Relaxed structures: InGaSeTe

Biaxial strain was applied to InGaSeTe in the (0001) plane. Positive strain is tensile. Indices refer to the conventional cell of the ordered crystal (R3m). The atoms and the rest of the lattice relaxed, so that the only stress is the imposed one.

InGaSeTe (R3m), -2.4% biaxial strain in the (0001) plane, relaxed in PBE+D3(BJ) (VASP):
{"group": "R3m", "cell": {"a": 3.962, "c": 25.26}, "sites": [["Ga", "3a", 0, 0, 0.9956], ["In", "3a", 0, 0, 0.8922], ["Se", "3a", 0, 0, 0.1727], ["Te", "3a", 0, 0, 0.3818]]}

InGaSeTe (R3m), -1.2% biaxial strain in the (0001) plane, relaxed in PBE+D3(BJ) (VASP):
{"group": "R3m", "cell": {"a": 4.011, "c": 25.064}, "sites": [["Ga", "3a", 0, 0, 0.9961], ["In", "3a", 0, 0, 0.8916], ["Se", "3a", 0, 0, 0.1728], ["Te", "3a", 0, 0, 0.3818]]}

InGaSeTe (R3m), +1.2% biaxial strain in the (0001) plane, relaxed in PBE+D3(BJ) (VASP):
{"group": "R3m", "cell": {"a": 4.108, "c": 24.635}, "sites": [["Ga", "3a", 0, 0, 0.997], ["In", "3a", 0, 0, 0.8905], ["Se", "3a", 0, 0, 0.1731], ["Te", "3a", 0, 0, 0.3818]]}

InGaSeTe (R3m), +2.4% biaxial strain in the (0001) plane, relaxed in PBE+D3(BJ) (VASP):
{"group": "R3m", "cell": {"a": 4.157, "c": 24.413}, "sites": [["Ga", "3a", 0, 0, 0.0025], ["In", "3a", 0, 0, 0.1102], ["Se", "3a", 0, 0, 0.8268], ["Te", "3a", 0, 0, 0.6182]]}

InGaSeTe (R3m), +2.4% biaxial strain in the (0001) plane, other dimensions held, relaxed in PBE+D3(BJ) (VASP):
{"group": "R3m", "cell": {"a": 4.157, "c": 24.85}, "sites": [["Ga", "3a", 0, 0, 0.0033], ["In", "3a", 0, 0, 0.1094], ["Se", "3a", 0, 0, 0.8254], ["Te", "3a", 0, 0, 0.6196]]}
